Relaxed structures: Pb4SSe2Te

Films of Pb4SSe2Te with (11-20) faces were cut to different thicknesses. Each has the bulk's composition, and bare surfaces. The in-plane lattice was held at the bulk's, and all atoms relaxed.

Pb4SSe2Te (R3m), relaxed in HSE06:
{"group": "R3m", "cell": {"a": 4.387, "c": 42.998}, "sites": [["Pb", "3a", 0, 0, 0.0061], ["Pb", "3a", 0, 0, 0.2467], ["Pb", "3a", 0, 0, 0.4979], ["Pb", "3a", 0, 0, 0.7489], ["S", "3a", 0, 0, 0.3775], ["Se", "3a", 0, 0, 0.1237], ["Se", "3a", 0, 0, 0.8727], ["Te", "3a", 0, 0, 0.6265]]}

The (11-20) surface of Pb4SSe2Te (R3m), 4.3 Å film, relaxed in HSE06:
16
Lattice="14.5552 0.0031 0 -1.3236 7.4815 0 0 0 15.1691" pbc="T T F"
Te 12.623 0.994 6.429
Pb 3.285 1.807 6.557
Pb -0.56 3.964 6.626
Pb 5.909 7.387 6.597
Se 8.536 2.752 6.749
Pb 9.866 5.502 6.691
Se 4.602 4.633 6.794
S 0.726 6.639 7.004
S 1.388 2.898 8.165
Se 5.264 0.892 8.375
Se 7.874 6.492 8.42
Pb 0.102 0.223 8.543
Pb 10.527 1.761 8.478
Pb 6.571 3.646 8.572
Pb 2.623 5.548 8.612
Te 11.961 4.735 8.741

The (11-20) surface of Pb4SSe2Te (R3m), 4.3 Å film, relaxed in PBEsol:
16
Lattice="14.3803 0.0003 0 -1.3091 7.3997 0 0 0 15.1691" pbc="T T F"
Te 12.468 0.971 6.377
Pb 3.254 1.796 6.568
Pb 5.853 7.313 6.628
Se 8.425 2.715 6.677
Pb -0.564 3.926 6.655
Pb 9.75 5.459 6.739
Se 4.542 4.567 6.764
S 0.713 6.552 6.972
S 1.367 2.853 8.197
Se 5.196 0.868 8.406
Pb 10.404 1.759 8.43
Pb 0.091 0.226 8.514
Pb 6.508 3.613 8.541
Se 7.771 6.415 8.492
Pb 2.599 5.496 8.601
Te 11.813 4.671 8.792

The (11-20) surface of Pb4SSe2Te (R3m), 4.3 Å film, relaxed in r2SCAN:
16
Lattice="14.5639 -0.0004 0 -1.3261 7.496 0 0 0 15.1691" pbc="T T F"
Te 12.628 0.989 6.427
Pb 3.289 1.819 6.538
Pb -0.558 3.988 6.616
Pb 5.912 7.4 6.577
Pb 9.874 5.506 6.677
Se 8.534 2.745 6.763
Se 4.601 4.634 6.809
S 0.726 6.649 7.013
S 1.389 2.901 8.156
Se 5.264 0.886 8.36
Se 7.871 6.493 8.406
Pb 10.537 1.758 8.492
Pb 0.105 0.24 8.553
Pb 6.575 3.652 8.592
Pb 2.626 5.567 8.631
Te 11.965 4.737 8.742

The (11-20) surface of Pb4SSe2Te (R3m), 6.5 Å film, relaxed in HSE06:
24
Lattice="14.5552 0.0031 0 -1.3236 7.4815 0 0 0 17.3383" pbc="T T F"
Te 12.705 1.137 6.318
Se 8.636 2.935 6.619
Pb -0.509 3.599 6.62
Se 4.679 4.871 6.563
Pb 9.655 5.354 6.554
Pb 5.804 7.238 6.617
Pb 3.157 1.616 6.653
S 0.806 6.817 6.735
Pb 0.137 0.104 8.669
Se 5.277 0.949 8.669
Pb 10.571 1.869 8.669
S 1.427 2.82 8.669
Pb 6.554 3.734 8.669
Te 11.941 4.768 8.669
Pb 2.617 5.605 8.669
Se 7.892 6.57 8.669
S 0.806 6.817 10.603
Pb 3.157 1.616 10.685
Se 8.636 2.935 10.72
Pb -0.509 3.599 10.718
Pb 5.804 7.238 10.721
Se 4.679 4.871 10.775
Pb 9.655 5.354 10.784
Te 12.705 1.137 11.021

The (11-20) surface of Pb4SSe2Te (R3m), 6.5 Å film, relaxed in PBEsol:
24
Lattice="14.3803 0.0003 0 -1.3091 7.3997 0 0 0 17.3383" pbc="T T F"
Te 12.545 1.103 6.357
Se 8.522 2.88 6.63
Pb -0.479 3.59 6.646
Se 4.613 4.79 6.588
Pb 9.537 5.326 6.568
Pb 5.744 7.183 6.632
Pb 3.128 1.622 6.666
S 0.786 6.715 6.747
Pb 0.131 0.096 8.669
Se 5.213 0.933 8.669
Pb 10.439 1.837 8.669
S 1.417 2.795 8.669
Pb 6.471 3.68 8.669
Te 11.789 4.713 8.669
Pb 2.583 5.53 8.669
Se 7.793 6.5 8.669
S 0.786 6.715 10.591
Pb 3.128 1.622 10.672
Se 8.522 2.88 10.708
Pb -0.479 3.59 10.692
Pb 5.744 7.183 10.706
Se 4.613 4.79 10.751
Pb 9.537 5.326 10.771
Te 12.545 1.103 10.982

The (11-20) surface of Pb4SSe2Te (R3m), 6.5 Å film, relaxed in r2SCAN:
24
Lattice="14.5639 -0.0004 0 -1.3261 7.496 0 0 0 17.3383" pbc="T T F"
Te 12.716 1.14 6.31
Pb 9.652 5.367 6.549
Pb 3.167 1.623 6.645
Se 8.635 2.936 6.62
Pb -0.496 3.614 6.615
Se 4.673 4.874 6.564
Pb 5.806 7.252 6.608
S 0.803 6.828 6.734
Pb 0.136 0.1 8.669
Se 5.285 0.947 8.669
Pb 10.574 1.863 8.669
S 1.441 2.825 8.669
Pb 6.548 3.727 8.669
Te 11.947 4.777 8.669
Pb 2.611 5.603 8.669
Se 7.889 6.585 8.669
S 0.803 6.828 10.605
Pb 3.167 1.623 10.694
Se 8.635 2.936 10.718
Pb -0.496 3.614 10.724
Pb 5.806 7.252 10.731
Se 4.673 4.874 10.774
Pb 9.652 5.367 10.789
Te 12.716 1.14 11.028

The (11-20) surface of Pb4SSe2Te (R3m), 8.7 Å film, relaxed in HSE06:
32
Lattice="14.5552 0.0031 0 -1.3236 7.4815 0 0 0 19.5074" pbc="T T F"
Te 12.582 0.905 6.227
Pb 7.274 0.04 6.511
Pb 3.326 1.962 6.504
Se 8.463 2.7 6.524
Pb -0.394 4.015 6.469
Pb 9.831 5.609 6.471
Se 4.547 4.588 6.623
S 0.737 6.508 6.762
S 1.357 2.812 8.187
Pb 0.108 0.171 8.332
Se 5.245 0.853 8.337
Pb 10.532 1.805 8.309
Pb 6.586 3.707 8.434
Se 7.868 6.457 8.353
Te 11.919 4.668 8.455
Pb 2.64 5.594 8.501
Pb 3.302 1.853 11.007
Te 12.581 0.927 11.052
Pb 5.924 7.448 11.073
Se 8.53 2.716 11.154
Pb -0.553 3.912 11.175
Se 4.583 4.594 11.171
Pb 9.87 5.546 11.199
S 0.696 6.552 11.321
S 1.399 2.767 12.746
Se 5.209 0.847 12.884
Pb 0.267 0.274 13.038
Pb 10.492 1.868 13.036
Pb 6.612 3.781 12.996
Pb 2.664 5.702 13.004
Se 7.801 6.44 12.984
Te 11.92 4.646 13.28

The (11-20) surface of Pb4SSe2Te (R3m), 8.7 Å film, relaxed in PBEsol:
32
Lattice="14.3803 0.0003 0 -1.3091 7.3997 0 0 0 19.5074" pbc="T T F"
Te 12.49 0.947 6.279
Se 8.379 2.733 6.511
Pb -0.416 3.861 6.603
Se 4.506 4.597 6.633
Pb 9.653 5.489 6.579
Pb 5.846 7.333 6.641
Pb 3.226 1.838 6.65
S 0.76 6.509 6.76
Pb 10.385 1.793 8.322
Pb 0.131 0.128 8.405
S 1.357 2.82 8.396
Se 5.209 0.887 8.476
Pb 6.498 3.658 8.457
Pb 2.591 5.523 8.54
Se 7.799 6.426 8.52
Te 11.777 4.659 8.559
Te 12.431 0.959 10.949
Pb 3.245 1.823 10.967
Se 8.453 2.726 10.988
Se 4.554 4.586 11.031
Pb -0.524 3.828 11.103
S 0.703 6.519 11.111
Pb 5.844 7.358 11.05
Pb 9.731 5.493 11.185
S 1.414 2.809 12.747
Pb 0.238 0.161 12.904
Se 5.16 0.897 12.875
Pb 10.308 1.789 12.928
Pb 6.5 3.633 12.866
Pb 2.571 5.538 12.857
Se 7.724 6.433 12.996
Te 11.835 4.647 13.228

The (11-20) surface of Pb4SSe2Te (R3m), 8.7 Å film, relaxed in r2SCAN:
32
Lattice="14.5639 -0.0004 0 -1.3261 7.496 0 0 0 19.5074" pbc="T T F"
Te 12.598 0.9 6.238
Pb 7.279 0.033 6.506
Pb 3.319 1.97 6.511
Se 8.461 2.7 6.537
Pb -0.384 4.021 6.471
Pb 9.83 5.618 6.46
Se 4.544 4.598 6.651
S 0.743 6.526 6.78
S 1.354 2.82 8.219
Se 5.248 0.853 8.336
Pb 10.535 1.804 8.321
Pb 0.117 0.17 8.361
Te 11.923 4.671 8.446
Se 7.871 6.463 8.359
Pb 6.59 3.712 8.46
Pb 2.637 5.611 8.538
Pb 3.3 1.863 10.97
Pb 5.927 7.46 11.048
Te 12.586 0.923 11.061
Se 8.534 2.715 11.148
Pb -0.546 3.918 11.146
Se 4.585 4.601 11.172
Pb 9.871 5.552 11.187
S 0.691 6.568 11.288
S 1.406 2.777 12.728
Se 5.207 0.85 12.856
Pb 0.28 0.273 13.037
Pb 10.493 1.87 13.047
Pb 6.616 3.781 13.001
Pb 2.656 5.718 12.997
Se 7.798 6.448 12.97
Te 11.935 4.648 13.269

The (11-20) surface of Pb4SSe2Te (R3m), 10.8 Å film, relaxed in HSE06:
40
Lattice="14.5552 0.0031 0 -1.3236 7.4815 0 0 0 21.6766" pbc="T T F"
Te 12.71 1.066 6.25
Se 8.552 2.924 6.51
Pb 9.678 5.391 6.499
Pb -0.47 3.634 6.564
Se 4.61 4.797 6.621
Pb 5.764 7.256 6.624
Pb 3.197 1.647 6.657
S 0.845 6.739 6.735
Pb 10.529 1.849 8.398
Pb 0.158 0.092 8.504
S 1.411 2.837 8.495
Te 11.964 4.749 8.537
Se 7.893 6.566 8.5
Se 5.271 0.951 8.609
Pb 6.568 3.72 8.558
Pb 2.602 5.583 8.611
Te 12.612 1.086 10.838
Pb 3.19 1.701 10.838
Se 8.675 2.91 10.838
Pb -0.563 3.644 10.838
Se 4.739 4.868 10.838
Pb 9.722 5.426 10.838
S 0.757 6.845 10.838
Pb 5.886 7.345 10.838
Se 5.271 0.951 13.067
Pb 6.568 3.72 13.118
Te 11.964 4.749 13.14
Pb 2.602 5.583 13.066
Pb 0.158 0.092 13.172
S 1.411 2.837 13.182
Se 7.893 6.566 13.176
Pb 10.529 1.849 13.279
S 0.845 6.739 14.941
Pb 3.197 1.647 15.019
Pb -0.47 3.634 15.113
Se 4.61 4.797 15.056
Pb 5.764 7.256 15.053
Se 8.552 2.924 15.167
Pb 9.678 5.391 15.178
Te 12.71 1.066 15.426

The (11-20) surface of Pb4SSe2Te (R3m), 10.8 Å film, relaxed in PBEsol:
40
Lattice="14.3803 0.0003 0 -1.3091 7.3997 0 0 0 21.6766" pbc="T T F"
Te 12.554 1.041 6.317
Se 8.436 2.872 6.547
Pb -0.434 3.624 6.637
Pb 9.571 5.364 6.551
Pb 3.159 1.659 6.716
Se 4.544 4.718 6.661
Pb 5.703 7.197 6.674
S 0.822 6.642 6.769
Pb 10.389 1.825 8.448
Pb 0.159 0.082 8.56
S 1.401 2.808 8.591
Pb 6.488 3.669 8.598
Te 11.813 4.692 8.585
Se 7.793 6.49 8.562
Se 5.204 0.936 8.659
Pb 2.568 5.522 8.665
Te 12.448 1.053 10.838
Pb 3.154 1.716 10.838
Se 8.554 2.835 10.838
Pb -0.503 3.633 10.838
Se 4.66 4.772 10.838
Pb 9.605 5.397 10.838
S 0.732 6.719 10.838
Pb 5.828 7.286 10.838
Se 5.204 0.936 13.017
Pb 2.568 5.522 13.012
Pb 0.159 0.082 13.116
S 1.401 2.808 13.086
Pb 6.488 3.669 13.079
Te 11.813 4.692 13.092
Se 7.793 6.49 13.114
Pb 10.389 1.825 13.228
S 0.822 6.642 14.907
Pb 3.159 1.659 14.96
Pb -0.434 3.624 15.04
Se 4.544 4.718 15.015
Pb 5.703 7.197 15.003
Se 8.436 2.872 15.129
Pb 9.571 5.364 15.126
Te 12.554 1.041 15.359

The (11-20) surface of Pb4SSe2Te (R3m), 10.8 Å film, relaxed in r2SCAN:
40
Lattice="14.5639 -0.0004 0 -1.3261 7.496 0 0 0 21.6766" pbc="T T F"
Te 12.723 1.07 6.236
Se 8.548 2.925 6.509
Pb 9.675 5.4 6.488
Pb 3.205 1.651 6.649
Pb -0.457 3.646 6.553
Se 4.604 4.803 6.626
Pb 5.763 7.268 6.617
S 0.845 6.749 6.734
Pb 10.534 1.843 8.392
Pb 0.157 0.088 8.505
S 1.42 2.842 8.501
Te 11.972 4.756 8.528
Se 7.894 6.578 8.501
Se 5.275 0.952 8.611
Pb 6.565 3.716 8.564
Pb 2.596 5.585 8.62
Te 12.62 1.089 10.838
Pb 3.189 1.72 10.838
Se 8.679 2.908 10.838
Pb -0.548 3.662 10.838
Se 4.738 4.875 10.838
Pb 9.729 5.439 10.838
S 0.746 6.862 10.838
Pb 5.894 7.366 10.838
Se 5.275 0.952 13.066
Pb 6.565 3.716 13.113
Te 11.972 4.756 13.149
Pb 2.596 5.585 13.056
Pb 0.157 0.088 13.172
S 1.42 2.842 13.175
Se 7.894 6.578 13.176
Pb 10.534 1.843 13.284
S 0.845 6.749 14.942
Pb 3.205 1.651 15.027
Pb -0.457 3.646 15.123
Se 4.604 4.803 15.05
Pb 5.763 7.268 15.06
Se 8.548 2.925 15.167
Pb 9.675 5.4 15.189
Te 12.723 1.07 15.44
